Relaxed structures from a DFT study of interstitial Si in GaSb (F-43m)

They can include metastable forms and reference structures, such as a clean host or a free molecule. Learned potentials proposed many of the starting structures, and made any amorphous part.

A periodic cell (Ga27Sb27Si, charge +2), relaxed in r2SCAN+rVV10:
55
Lattice="9.157 0 -9.157 0 9.157 -9.157 9.157 9.157 0" pbc="T T T"
Sb 10.661 10.694 -16.785
Sb 13.727 13.745 -16.811
Sb 16.787 16.799 -16.789
Ga 9.162 6.137 -15.278
Ga 12.164 9.149 -15.283
Sb 10.671 7.639 -13.717
Sb 13.72 10.647 -13.719
Sb 7.611 10.699 -13.722
Sb 10.646 13.746 -13.713
Si 13.704 13.706 -13.696
Sb 16.802 13.739 -13.731
Sb 13.724 16.813 -13.726
Ga 9.162 3.036 -12.176
Ga 12.2 6.113 -12.2
Ga 15.285 9.146 -12.162
Ga 9.146 9.178 -12.227
Ga 6.172 6.176 -12.126
Ga 12.129 12.142 -12.122
Sb 10.671 4.604 -10.673
Sb 13.714 7.641 -10.673
Sb 4.572 10.696 -10.685
Sb 16.784 10.695 -10.663
Sb 7.609 13.743 -10.687
Sb 10.658 16.812 -10.66
Sb 7.655 7.702 -10.633
Sb 10.613 10.655 -10.606
Sb 13.714 13.746 -10.638
Ga 12.176 3.036 -9.162
Ga 15.279 6.139 -9.168
Ga 9.141 0.015 -9.141
Ga 6.122 3.044 -9.129
Ga 3.008 6.149 -9.126
Ga 9.151 6.103 -9.141
Ga 6.065 9.182 -9.139
Ga 12.231 9.177 -9.137
Ga 9.142 12.266 -9.138
Sb 7.67 10.665 -7.663
Sb 7.62 4.611 -7.614
Sb 4.578 7.641 -7.617
Sb 10.634 7.706 -7.647
Sb 13.727 10.702 -7.609
Sb 10.686 13.745 -7.606
Ga 12.133 6.173 -6.168
Ga 6.143 12.157 -6.152
Ga 6.124 0.01 -6.12
Ga 9.134 3.042 -6.114
Ga 3.056 3.067 -6.084
Ga 6.089 6.112 -6.086
Ga 9.142 9.181 -6.056
Sb 4.566 4.597 -4.564
Sb 7.618 7.637 -4.573
Sb 10.687 10.7 -4.57
Ga 6.086 3.066 -3.052
Ga 3.017 0.01 -3.015
Ga 9.13 6.145 -3.007

A periodic cell (Ga27Sb27Si), relaxed in r2SCAN+rVV10:
55
Lattice="9.157 0 -9.157 0 9.157 -9.157 9.157 9.157 0" pbc="T T T"
Ga 9.28 9.157 -18.074
Sb 13.745 13.74 -16.882
Sb 16.652 16.672 -16.932
Sb 11.497 11.512 -16.171
Si 9.701 9.67 -15.739
Sb 10.565 7.653 -13.874
Sb 7.544 10.636 -13.836
Sb 13.702 16.75 -13.76
Sb 13.82 10.689 -13.666
Sb 16.769 13.708 -13.743
Sb 10.693 13.829 -13.65
Ga 9.116 9.185 -12.256
Ga 12.214 12.208 -12.207
Ga 15.26 15.254 -12.226
Ga 9.182 15.36 -12.122
Sb 10.698 4.654 -10.797
Sb 13.711 7.653 -10.772
Sb 4.615 10.673 -10.8
Sb 7.617 13.724 -10.769
Sb 7.632 7.643 -10.719
Sb 10.652 10.688 -10.72
Sb 13.767 13.715 -10.683
Sb 16.933 10.665 -10.56
Sb 10.727 16.87 -10.598
Ga 6.141 3.027 -9.155
Ga 9.185 6.129 -9.211
Ga 6.132 9.191 -9.21
Ga 12.196 9.155 -9.214
Ga 9.133 12.226 -9.202
Ga 12.234 15.242 -9.175
Sb 7.67 4.602 -7.675
Sb 4.648 7.623 -7.702
Sb 10.69 7.642 -7.657
Sb 7.633 10.702 -7.652
Sb 13.717 10.673 -7.671
Sb 10.667 13.738 -7.673
Ga 12.208 6.074 -6.16
Ga 15.197 9.045 -6.204
Ga 12.194 12.207 -6.156
Ga 9.038 15.212 -6.205
Ga 6.167 6.13 -6.127
Ga 3.209 9.102 -6.096
Ga 9.16 9.164 -6.129
Ga 6.086 12.222 -6.139
Ga 9.093 3.176 -5.973
Sb 4.572 4.609 -4.672
Sb 7.662 7.657 -4.566
Sb 10.68 10.697 -4.605
Ga 6.071 3.07 -3.152
Ga 3.043 6.168 -3.204
Ga 12.194 9.144 -3.097
Ga 9.16 12.202 -3.052
Ga 6.219 9.19 -2.974
Ga 3.102 3.081 -0.248
Ga 6.031 6.04 -0.148

A periodic cell (Ga27Sb27Si, atomic moments summing to 1 μB), relaxed in r2SCAN+rVV10:
55
Lattice="9.157 0 -9.157 0 9.157 -9.157 9.157 9.157 0" pbc="T T T"
Ga 12.199 12.21 -18.299
Sb 10.682 10.674 -16.788
Sb 13.769 13.724 -16.8
Sb 16.781 16.81 -16.787
Ga 9.176 12.216 -15.27
Ga 12.289 15.287 -15.189
Sb 16.792 13.723 -13.769
Sb 10.659 7.62 -13.729
Sb 13.734 10.591 -13.737
Sb 7.652 10.725 -13.727
Si 13.744 13.627 -13.728
Sb 10.678 13.727 -13.699
Sb 13.735 16.981 -13.738
Ga 15.184 15.291 -12.281
Ga 9.14 3.058 -12.199
Ga 12.202 6.11 -12.201
Ga 9.124 9.137 -12.216
Ga 12.164 12.075 -12.159
Ga 9.146 15.263 -12.188
Sb 10.676 4.587 -10.676
Sb 7.599 7.598 -10.718
Sb 13.726 7.628 -10.665
Sb 4.588 10.72 -10.665
Sb 16.788 10.677 -10.685
Sb 7.633 13.747 -10.679
Sb 13.704 13.721 -10.674
Sb 10.682 16.809 -10.692
Sb 10.618 10.619 -10.619
Ga 6.119 3.056 -9.172
Ga 9.162 6.127 -9.154
Ga 6.1 9.137 -9.191
Ga 9.159 12.223 -9.155
Ga 6.126 15.266 -9.166
Ga 12.181 15.265 -9.16
Ga 9.157 18.309 -9.158
Ga 12.217 9.142 -9.121
Sb 4.586 7.62 -7.655
Sb 7.696 10.619 -7.695
Sb 13.727 10.728 -7.65
Sb 7.641 4.588 -7.638
Sb 10.717 7.608 -7.594
Sb 10.683 13.749 -7.633
Ga 6.151 12.074 -6.154
Ga 6.138 0.096 -6.139
Ga 3.058 3.081 -6.102
Ga 6.114 6.11 -6.113
Ga 3.031 9.102 -6.126
Ga 9.193 9.143 -6.095
Ga 9.156 15.263 -6.132
Sb 4.583 4.603 -4.575
Sb 7.649 7.627 -4.587
Sb 10.665 10.732 -4.589
Ga 6.106 3.073 -3.05
Ga 3.015 0.094 -3.025
Ga 6.127 9.108 -3.031

A periodic cell (Ga27Sb27Si, charge -2), relaxed in r2SCAN+rVV10:
55
Lattice="9.157 0 -9.157 0 9.157 -9.157 9.157 9.157 0" pbc="T T T"
Sb 16.828 16.817 -16.896
Sb 13.715 13.79 -16.761
Sb 9.671 10.125 -15.703
Ga 9.177 6.165 -15.283
Ga 6.185 9.174 -15.284
Ga 15.261 12.243 -15.258
Sb 10.804 7.64 -13.778
Sb 13.739 10.678 -13.774
Sb 16.816 13.773 -13.761
Sb 7.539 10.777 -13.657
Sb 10.725 13.806 -13.736
Sb 13.777 16.849 -13.735
Ga 9.19 9.18 -12.324
Ga 9.165 3.096 -12.198
Ga 6.113 6.11 -12.222
Ga 3.061 9.129 -12.18
Ga 12.207 12.196 -12.244
Ga 9.137 15.209 -12.227
Ga 5.965 12.106 -12.085
Sb 10.651 16.704 -10.751
Sb 13.746 7.611 -10.686
Sb 7.637 7.698 -10.749
Sb 10.668 10.693 -10.713
Sb 16.834 10.691 -10.67
Sb 7.576 13.713 -10.715
Sb 13.738 13.725 -10.711
Sb 10.66 4.634 -10.64
Sb 4.423 10.689 -10.53
Ga 9.132 6.21 -9.19
Ga 6.085 9.132 -9.184
Ga 12.23 9.185 -9.188
Ga 0.198 9.278 -9.181
Ga 9.143 12.232 -9.176
Ga 15.27 12.201 -9.173
Ga 12.219 15.257 -9.181
Ga 6.118 15.244 -9.127
Ga 11.982 3.167 -8.906
Si 2.463 10.07 -8.555
Sb 7.603 4.661 -7.696
Sb 7.603 10.698 -7.654
Sb 4.661 7.535 -7.625
Sb 10.683 7.69 -7.633
Sb 13.751 10.693 -7.626
Sb 10.685 13.736 -7.638
Ga 3.127 9.244 -6.3
Ga 3.066 3.075 -6.096
Ga 6.125 6.058 -6.079
Ga 12.238 6.198 -6.085
Ga 9.15 9.213 -6.097
Ga 9.059 3.317 -6.043
Sb 7.642 7.629 -4.587
Sb 10.703 10.702 -4.552
Sb 4.602 4.56 -4.531
Ga 3.035 6.077 -3.047
Ga 6.118 9.15 -3.046

A periodic cell (Ga27Sb27Si, charge -1, atomic moments summing to 0.4 μB), relaxed in r2SCAN+rVV10:
55
Lattice="9.157 0 -9.157 0 9.157 -9.157 9.157 9.157 0" pbc="T T T"
Sb 16.8 16.803 -16.866
Sb 13.718 13.777 -16.77
Sb 9.692 10.126 -15.78
Ga 9.179 6.157 -15.28
Ga 6.161 9.181 -15.273
Ga 15.265 12.243 -15.266
Sb 10.77 7.641 -13.751
Sb 13.739 10.688 -13.773
Sb 16.805 13.776 -13.76
Sb 7.553 10.767 -13.653
Sb 10.734 13.804 -13.725
Sb 13.769 16.848 -13.732
Ga 9.178 9.181 -12.271
Ga 9.161 3.096 -12.214
Ga 6.112 6.12 -12.22
Ga 3.071 9.16 -12.189
Ga 12.214 12.199 -12.23
Ga 9.135 15.224 -12.219
Ga 5.992 12.129 -12.099
Sb 10.685 16.712 -10.754
Sb 10.656 4.636 -10.665
Sb 13.737 7.636 -10.687
Sb 7.625 7.696 -10.729
Sb 10.677 10.7 -10.697
Sb 16.825 10.698 -10.688
Sb 7.588 13.723 -10.703
Sb 13.746 13.729 -10.707
Sb 4.456 10.709 -10.556
Ga 9.143 6.203 -9.19
Ga 0.13 9.197 -9.229
Ga 6.089 9.16 -9.175
Ga 12.225 9.187 -9.17
Ga 9.146 12.233 -9.169
Ga 15.27 12.202 -9.169
Ga 12.221 15.247 -9.168
Ga 6.101 15.252 -9.152
Ga 12.011 3.157 -8.97
Si 2.442 10.046 -8.542
Sb 7.606 4.659 -7.699
Sb 4.662 7.546 -7.636
Sb 10.685 7.68 -7.629
Sb 7.616 10.701 -7.646
Sb 13.748 10.702 -7.622
Sb 10.686 13.737 -7.634
Ga 3.139 9.173 -6.239
Ga 3.064 3.076 -6.091
Ga 6.124 6.065 -6.079
Ga 12.241 6.183 -6.093
Ga 9.157 9.203 -6.1
Ga 9.034 3.327 -6.011
Sb 7.645 7.632 -4.59
Sb 10.697 10.704 -4.559
Sb 4.602 4.565 -4.539
Ga 6.116 9.15 -3.059
Ga 3.054 6.088 -3.049

A periodic cell (Ga27Sb27Si, charge +1, atomic moments summing to 0.5 μB), relaxed in r2SCAN+rVV10:
55
Lattice="9.157 0 -9.157 0 9.157 -9.157 9.157 9.157 0" pbc="T T T"
Sb 10.653 10.705 -16.792
Sb 13.741 13.756 -16.826
Sb 16.794 16.787 -16.788
Ga 12.18 9.202 -15.266
Ga 15.276 18.302 -15.271
Sb 10.692 7.668 -13.713
Sb 7.604 10.687 -13.725
Sb 13.729 10.718 -13.716
Si 13.701 13.653 -13.737
Sb 10.617 13.756 -13.701
Sb 16.845 13.751 -13.747
Sb 13.715 16.801 -13.73
Ga 9.176 3.05 -12.182
Ga 12.204 6.126 -12.2
Ga 9.127 9.161 -12.213
Ga 15.271 9.191 -12.17
Ga 15.252 15.234 -12.19
Ga 12.172 18.302 -12.172
Ga 12.111 12.188 -12.103
Sb 10.678 4.611 -10.669
Sb 7.604 7.641 -10.687
Sb 13.72 7.66 -10.681
Sb 4.563 10.684 -10.684
Sb 16.794 10.713 -10.655
Sb 7.601 13.74 -10.688
Sb 10.657 16.789 -10.652
Sb 10.604 10.646 -10.603
Sb 13.7 13.747 -10.599
Ga 12.184 3.046 -9.165
Ga 9.137 6.123 -9.154
Ga 6.08 9.164 -9.161
Ga 9.141 0.01 -9.147
Ga 6.11 3.046 -9.114
Ga 3.019 6.149 -9.092
Ga 12.223 9.173 -9.13
Ga 9.153 12.277 -9.136
Sb 7.686 10.651 -7.681
Sb 7.62 4.612 -7.614
Sb 4.578 7.671 -7.597
Sb 10.65 7.674 -7.636
Sb 13.734 10.687 -7.595
Sb 10.704 13.744 -7.589
Ga 6.184 12.19 -6.174
Ga 9.123 3.048 -6.105
Ga 3.064 3.059 -6.071
Ga 0.043 6.146 -6.115
Ga 6.091 6.127 -6.086
Ga 12.153 6.119 -6.135
Ga 9.157 9.175 -6.064
Sb 4.572 4.604 -4.561
Sb 7.604 7.665 -4.567
Sb 10.694 10.689 -4.557
Ga 6.079 3.057 -3.051
Ga 9.096 6.145 -3.014
Ga 6.118 6.141 -0.031

A periodic cell (Ga27Sb27Si, charge +2), relaxed in r2SCAN+rVV10:
55
Lattice="9.157 0 -9.157 0 9.157 -9.157 9.157 9.157 0" pbc="T T T"
Sb 10.663 10.692 -16.766
Sb 13.731 13.781 -16.764
Sb 16.788 16.811 -16.773
Ga 9.133 6.144 -15.232
Ga 12.176 9.22 -15.195
Ga 9.172 12.237 -15.247
Ga 15.231 12.284 -15.219
Sb 10.706 7.621 -13.721
Sb 7.622 10.686 -13.749
Sb 13.763 10.701 -13.713
Sb 10.69 13.751 -13.729
Sb 16.801 13.771 -13.694
Sb 13.723 16.805 -13.726
Ga 9.153 3.072 -12.172
Ga 9.182 9.14 -12.224
Ga 15.277 9.184 -12.178
Ga 12.231 12.239 -12.226
Ga 15.204 15.262 -12.204
Ga 12.19 18.289 -12.203
Ga 12.203 6.134 -12.145
Sb 10.676 4.597 -10.655
Sb 13.749 7.661 -10.667
Sb 10.714 10.7 -10.679
Sb 16.789 10.71 -10.656
Sb 7.626 13.773 -10.674
Sb 10.662 16.802 -10.652
Sb 7.62 7.595 -10.638
Sb 4.537 10.686 -10.627
Sb 13.723 13.74 -10.647
Si 7.466 10.527 -10.498
Ga 3.045 6.124 -9.163
Ga 9.144 0.019 -9.138
Ga 6.11 3.069 -9.135
Ga 12.182 3.104 -9.077
Ga 9.189 6.097 -9.072
Ga 15.253 6.135 -9.127
Ga 12.232 9.17 -9.127
Ga 9.257 12.314 -9.128
Ga 5.985 9.056 -8.959
Sb 7.616 4.586 -7.595
Sb 10.705 7.658 -7.608
Sb 7.64 10.725 -7.573
Sb 13.736 10.72 -7.612
Sb 10.712 13.807 -7.567
Sb 4.478 7.563 -7.476
Ga 3.062 3.063 -6.081
Ga 12.204 6.123 -6.081
Ga 9.198 9.153 -6.067
Ga 15.236 9.154 -6.105
Ga 6.139 6.096 -6.035
Sb 7.631 7.667 -4.554
Sb 4.539 4.631 -4.549
Sb 10.692 10.73 -4.543
Ga 6.068 3.095 -3.088
Ga 9.178 6.125 -3.067

A periodic cell (Ga27Sb27Si, charge +1, atomic moments summing to 0.5 μB), relaxed in r2SCAN+rVV10:
55
Lattice="9.157 0 -9.157 0 9.157 -9.157 9.157 9.157 0" pbc="T T T"
Ga 12.237 12.214 -18.273
Sb 10.676 10.692 -16.79
Sb 13.745 13.752 -16.764
Sb 16.783 16.812 -16.783
Ga 9.164 12.204 -15.251
Ga 15.248 12.197 -15.255
Ga 12.21 15.241 -15.228
Sb 10.681 7.626 -13.775
Sb 7.58 10.71 -13.766
Sb 13.736 10.676 -13.734
Sb 10.67 13.724 -13.722
Sb 16.759 13.741 -13.748
Sb 13.725 16.81 -13.733
Ga 9.089 9.175 -12.261
Ga 6.101 12.202 -12.18
Ga 12.207 12.192 -12.224
Ga 18.278 12.222 -12.233
Ga 15.224 15.237 -12.224
Ga 9.158 15.252 -12.193
Si 10.572 7.38 -10.78
Sb 10.672 4.564 -10.675
Sb 7.567 7.628 -10.671
Sb 13.789 7.62 -10.702
Sb 4.56 10.688 -10.676
Sb 10.65 10.687 -10.699
Sb 16.791 10.703 -10.67
Sb 7.629 13.728 -10.678
Sb 13.706 13.725 -10.684
Sb 10.674 16.791 -10.678
Ga 9.156 0.006 -9.157
Ga 12.148 9.076 -9.191
Ga 15.209 12.179 -9.171
Ga 12.189 15.252 -9.16
Ga 6.058 9.173 -9.119
Ga 9.123 12.191 -9.139
Ga 6.125 15.247 -9.136
Ga 9.046 6.052 -9.043
Sb 13.67 10.647 -7.679
Sb 7.536 4.511 -7.57
Sb 4.55 7.624 -7.638
Sb 10.638 7.613 -7.558
Sb 7.613 10.673 -7.609
Sb 10.667 13.726 -7.641
Ga 6.094 6.142 -6.093
Ga 3.07 9.175 -6.13
Ga 15.224 9.167 -6.131
Ga 12.181 12.182 -6.137
Ga 9.129 15.239 -6.121
Ga 9.126 9.177 -6.048
Sb 4.624 4.511 -4.648
Sb 7.635 7.626 -4.552
Sb 10.684 10.701 -4.56
Ga 3.156 6.051 -3.136
Ga 6.138 9.18 -3.062
Ga 3.039 0 -3.04

A periodic cell (Ga27Sb27Si, charge +1, atomic moments summing to 0.4 μB), relaxed in r2SCAN+rVV10:
55
Lattice="9.157 0 -9.157 0 9.157 -9.157 9.157 9.157 0" pbc="T T T"
Ga 18.24 18.258 -18.292
Ga 12.057 12.189 -18.12
Sb 16.684 16.703 -16.841
Sb 10.55 10.606 -16.69
Sb 13.689 13.705 -16.677
Ga 18.243 15.249 -15.276
Ga 15.215 18.239 -15.282
Ga 12.204 9.155 -15.236
Ga 9.114 12.221 -15.2
Ga 15.249 12.171 -15.191
Ga 12.171 15.257 -15.173
Sb 10.593 7.666 -13.781
Sb 7.646 10.569 -13.781
Sb 13.709 10.659 -13.688
Sb 10.67 13.706 -13.676
Sb 16.766 13.739 -13.696
Sb 13.717 16.781 -13.68
Ga 12.122 6.185 -12.266
Ga 9.14 9.132 -12.151
Ga 15.252 9.14 -12.181
Ga 6.21 12.097 -12.238
Ga 12.193 12.176 -12.158
Ga 18.273 12.172 -12.186
Ga 9.168 15.238 -12.164
Ga 15.234 15.241 -12.164
Sb 10.616 4.585 -10.667
Sb 13.687 7.636 -10.678
Sb 7.659 13.678 -10.66
Sb 7.594 7.622 -10.645
Sb 4.521 10.609 -10.631
Sb 10.665 10.654 -10.641
Sb 16.754 10.671 -10.644
Sb 13.711 13.717 -10.644
Sb 10.662 16.768 -10.625
Ga 3.04 6.082 -9.114
Ga 9.108 6.128 -9.081
Ga 6.124 9.134 -9.061
Ga 12.178 9.133 -9.109
Ga 9.169 12.174 -9.093
Ga 15.232 12.192 -9.119
Sb 7.6 4.566 -7.603
Sb 4.559 7.608 -7.583
Sb 10.669 7.614 -7.572
Sb 7.633 10.678 -7.561
Sb 13.71 10.664 -7.599
Sb 10.669 13.734 -7.582
Ga 6.13 6.11 -6.073
Ga 9.14 9.124 -6.053
Ga 12.172 12.169 -6.071
Sb 4.561 4.549 -4.566
Sb 7.633 7.609 -4.517
Sb 10.646 10.668 -4.544
Ga 12.143 9.121 -3.038
Si 4.284 4.134 -1.746
Ga 5.987 5.979 -0.056

A periodic cell (Ga27Sb27Si), relaxed in r2SCAN+rVV10:
55
Lattice="9.157 0 -9.157 0 9.157 -9.157 9.157 9.157 0" pbc="T T T"
Sb 10.614 10.721 -16.896
Sb 13.641 13.737 -16.886
Sb 16.848 16.676 -16.879
Ga 6.914 8.235 -14.465
Sb 10.716 7.679 -13.833
Sb 7.535 10.725 -13.829
Sb 13.688 10.665 -13.767
Sb 16.712 13.606 -13.82
Sb 10.633 13.7 -13.771
Sb 13.647 16.695 -13.7
Si 8.371 6.833 -12.995
Ga 12.196 6.149 -12.261
Ga 9.159 9.399 -12.192
Ga 12.17 12.201 -12.237
Ga 15.053 15.123 -12.134
Sb 10.562 4.674 -10.806
Sb 4.469 10.727 -10.752
Sb 7.525 7.672 -10.651
Sb 13.705 7.65 -10.698
Sb 16.735 10.668 -10.714
Sb 7.606 13.698 -10.732
Sb 10.641 16.76 -10.738
Sb 10.767 10.687 -10.601
Sb 13.681 13.581 -10.57
Ga 12.068 3.127 -9.295
Ga 9.105 6.147 -9.173
Ga 5.94 9.247 -9.159
Ga 9.139 12.203 -9.189
Ga 12.175 15.24 -9.209
Ga 12.339 9.227 -9.029
Ga 15.205 12.049 -9.041
Sb 7.583 4.589 -7.691
Sb 4.539 7.621 -7.675
Sb 10.666 7.653 -7.668
Sb 7.6 10.669 -7.678
Sb 10.822 13.58 -7.691
Sb 14.028 10.411 -7.348
Ga 3.054 9.243 -6.269
Ga 9.26 15.113 -6.309
Ga 9.108 3.064 -6.178
Ga 12.146 6.074 -6.151
Ga 12.339 12.042 -6.162
Ga 5.966 12.153 -6.239
Ga 6.075 6.091 -6.138
Ga 9.123 9.136 -6.136
Sb 4.522 4.591 -4.626
Sb 7.594 7.618 -4.62
Sb 10.651 10.677 -4.633
Ga 6.033 3.068 -3.1
Ga 9.112 6.077 -3.101
Ga 6.076 9.131 -3.089
Ga 12.141 9.146 -3.098
Ga 9.118 12.162 -3.088
Ga 6.068 6.072 -0.063
Ga 9.123 9.136 -0.074

A periodic cell (Ga27Sb27Si), relaxed in r2SCAN+rVV10:
55
Lattice="9.157 0 -9.157 0 9.157 -9.157 9.157 9.157 0" pbc="T T T"
Sb 10.732 10.725 -16.766
Sb 13.803 13.736 -16.775
Sb 16.894 16.814 -16.748
Ga 12.275 15.272 -15.258
Ga 6.202 9.146 -15.203
Sb 10.601 13.785 -13.872
Sb 13.797 10.712 -13.765
Sb 10.776 7.673 -13.704
Sb 7.726 10.723 -13.734
Sb 16.895 13.759 -13.706
Sb 13.809 16.771 -13.716
Ga 12.168 12.446 -12.302
Ga 6.21 6.125 -12.186
Ga 3.137 9.144 -12.185
Ga 9.212 9.159 -12.203
Ga 6.179 12.203 -12.192
Ga 9.208 15.279 -12.208
Si 13.151 10.007 -11.293
Sb 16.933 10.616 -10.754
Sb 10.753 4.593 -10.658
Sb 13.815 7.556 -10.689
Sb 4.658 10.685 -10.663
Sb 10.701 10.716 -10.676
Sb 7.709 13.738 -10.665
Sb 13.774 13.807 -10.693
Sb 10.76 16.771 -10.676
Sb 7.726 7.633 -10.647
Ga 14.616 11.46 -9.857
Ga 9.076 5.94 -9.113
Ga 3.128 6.134 -9.104
Ga 0.106 9.153 -9.142
Ga 6.184 9.155 -9.141
Ga 3.121 12.204 -9.149
Ga 9.213 12.275 -9.058
Ga 6.236 15.243 -9.081
Ga 12.173 9.056 -8.969
Sb 7.373 4.3 -7.955
Sb 10.609 7.5 -7.614
Sb 4.671 7.645 -7.596
Sb 7.707 10.696 -7.616
Sb 10.787 13.762 -7.564
Sb 13.74 10.609 -7.532
Ga 9.056 3.131 -6.266
Ga 6.221 5.954 -6.258
Ga 0.106 6.136 -6.053
Ga 3.11 9.172 -6.115
Ga 9.246 9.153 -6.103
Ga 6.238 12.259 -6.114
Ga 3.139 3.061 -6.035
Sb 7.725 7.513 -4.732
Sb 4.688 4.601 -4.57
Sb 10.769 10.673 -4.559
Ga 6.356 9.068 -3.179
Ga 3.103 6.077 -3.068
Ga 0.118 3.065 -3.047

A periodic cell (Ga27Sb27Si, atomic moments summing to 1 μB), relaxed in r2SCAN+rVV10:
55
Lattice="9.157 0 -9.157 0 9.157 -9.157 9.157 9.157 0" pbc="T T T"
Sb 10.718 10.662 -16.801
Sb 13.791 13.697 -16.788
Sb 16.832 16.76 -16.805
Ga 15.306 18.288 -15.284
Ga 12.281 15.216 -15.25
Sb 10.725 7.595 -13.757
Sb 7.678 10.66 -13.757
Sb 13.817 10.659 -13.809
Sb 10.697 13.707 -13.781
Sb 13.787 16.779 -13.753
Sb 16.851 13.723 -13.736
Ga 6.216 6.163 -12.235
Ga 3.109 9.131 -12.212
Ga 9.22 9.131 -12.242
Ga 6.157 12.183 -12.225
Ga 12.276 12.337 -12.213
Ga 9.228 15.214 -12.198
Si 13.49 10.542 -10.998
Sb 16.847 10.623 -10.757
Sb 10.724 4.553 -10.685
Sb 13.772 7.57 -10.705
Sb 7.713 7.65 -10.681
Sb 4.627 10.67 -10.693
Sb 10.679 10.661 -10.667
Sb 7.689 13.697 -10.691
Sb 13.79 13.907 -10.693
Sb 10.723 16.779 -10.693
Ga 15.149 12.082 -9.327
Ga 9.152 6.032 -9.166
Ga 6.155 9.149 -9.166
Ga 3.097 12.183 -9.161
Ga 6.16 15.209 -9.164
Ga 9.193 18.288 -9.173
Ga 3.082 6.157 -9.114
Ga 12.169 9.017 -9.111
Ga 9.185 12.186 -9.122
Sb 7.569 4.465 -7.753
Sb 10.662 7.517 -7.581
Sb 4.64 7.643 -7.614
Sb 13.721 10.617 -7.633
Sb 7.691 10.652 -7.633
Sb 10.738 13.72 -7.637
Ga 9.153 3.035 -6.167
Ga 6.154 6.032 -6.168
Ga 3.089 3.025 -6.103
Ga 3.08 9.129 -6.109
Ga 9.215 9.125 -6.106
Ga 6.211 12.192 -6.135
Ga 9.199 15.23 -6.125
Sb 7.742 7.517 -4.659
Sb 4.633 4.553 -4.597
Sb 10.741 10.652 -4.586
Ga 0.071 3.022 -3.076
Ga 3.083 6.058 -3.078
Ga 6.211 9.018 -3.149

A periodic cell (Ga27Sb27Si, charge -1, atomic moments summing to 0.5 μB), relaxed in r2SCAN+rVV10:
55
Lattice="9.157 0 -9.157 0 9.157 -9.157 9.157 9.157 0" pbc="T T T"
Ga 12.299 12.283 -18.203
Si 13.921 13.54 -16.97
Sb 16.796 16.672 -16.881
Sb 10.717 10.632 -16.846
Ga 9.212 12.138 -15.271
Ga 15.136 12.277 -15.346
Ga 15.34 18.251 -15.302
Sb 10.899 13.63 -13.93
Sb 10.718 7.574 -13.769
Sb 7.673 10.63 -13.768
Sb 13.795 10.618 -13.761
Sb 16.797 13.671 -13.795
Sb 13.824 16.828 -13.621
Ga 9.315 15.062 -12.353
Ga 12.236 12.125 -12.251
Ga 9.2 9.105 -12.24
Ga 6.142 12.14 -12.241
Ga 15.315 15.153 -12.205
Ga 3.081 9.219 -12.114
Sb 7.756 13.64 -10.798
Sb 10.733 4.513 -10.7
Sb 13.83 7.509 -10.689
Sb 7.657 7.603 -10.704
Sb 10.725 10.633 -10.714
Sb 16.817 10.603 -10.713
Sb 13.76 13.649 -10.702
Sb 10.698 16.711 -10.746
Sb 4.601 10.74 -10.634
Ga 9.172 6.006 -9.197
Ga 6.129 9.14 -9.185
Ga 12.274 9.104 -9.234
Ga 9.197 12.14 -9.184
Ga 15.301 12.135 -9.176
Ga 6.174 14.957 -9.219
Ga 12.25 15.224 -9.196
Ga 9.198 18.221 -9.191
Sb 4.613 7.597 -7.662
Sb 10.567 7.71 -7.727
Sb 7.562 10.755 -7.658
Sb 10.717 13.691 -7.671
Sb 7.664 4.503 -7.645
Sb 13.765 10.63 -7.646
Sb 13.336 6.744 -7.24
Ga 9.039 9.234 -6.153
Ga 6.149 6.069 -6.135
Ga 3.079 9.124 -6.132
Ga 12.236 12.172 -6.128
Ga 9.179 15.215 -6.143
Ga 11.091 7.223 -5.004
Sb 4.624 4.53 -4.607
Sb 7.712 7.552 -4.593
Sb 10.695 10.652 -4.603
Ga 3.092 6.056 -3.073
Ga 6.147 9.05 -3.089
Ga 9.163 12.165 -3.07

A periodic cell (Ga27Sb27Si, charge -2), relaxed in r2SCAN+rVV10:
55
Lattice="9.157 0 -9.157 0 9.157 -9.157 9.157 9.157 0" pbc="T T T"
Ga 12.075 12.147 -18.199
Ga 18.182 18.208 -18.236
Sb 16.494 16.516 -17.12
Sb 13.695 13.729 -16.851
Sb 10.551 10.626 -16.75
Ga 18.202 15.409 -15.395
Ga 15.347 18.173 -15.405
Ga 15.283 12.291 -15.284
Ga 12.185 9.237 -15.224
Ga 9.121 12.174 -15.181
Sb 10.673 7.629 -13.803
Sb 7.756 10.413 -13.771
Sb 13.774 10.747 -13.732
Sb 10.717 13.752 -13.747
Sb 16.827 13.814 -13.746
Sb 13.767 16.814 -13.749
Ga 6.146 6.159 -12.194
Ga 12.239 6.351 -12.216
Ga 3.124 9.196 -12.185
Ga 12.251 12.255 -12.181
Ga 9.246 15.295 -12.193
Ga 9.211 3.228 -12.106
Ga 9.273 9.056 -12.145
Ga 15.329 9.295 -12.144
Ga 6.458 11.913 -12.128
Sb 10.722 10.703 -10.666
Sb 7.732 13.721 -10.712
Sb 7.683 7.621 -10.595
Sb 13.837 7.763 -10.625
Sb 4.603 10.72 -10.612
Sb 16.867 10.791 -10.621
Sb 13.781 13.787 -10.645
Sb 10.715 16.863 -10.645
Sb 10.667 4.732 -10.503
Ga 6.111 3.067 -9.093
Ga 3.082 6.152 -9.126
Ga 6.143 9.181 -9.121
Ga 12.218 9.154 -9.138
Ga 9.225 12.237 -9.099
Ga 9.075 6.052 -8.954
Sb 4.58 7.718 -7.58
Sb 10.666 7.698 -7.579
Sb 13.747 10.634 -7.643
Sb 7.689 10.721 -7.576
Sb 10.734 13.808 -7.566
Sb 7.534 4.6 -7.45
Ga 3.188 3.11 -6.131
Ga 12.236 6.138 -6.132
Ga 6.177 6.374 -5.992
Ga 9.326 9.339 -5.976
Sb 5.34 4.143 -5.002
Sb 7.764 7.802 -4.479
Sb 10.834 10.902 -4.451
Si 3.765 4.131 -2.903
Ga 5.167 5.169 -1.1
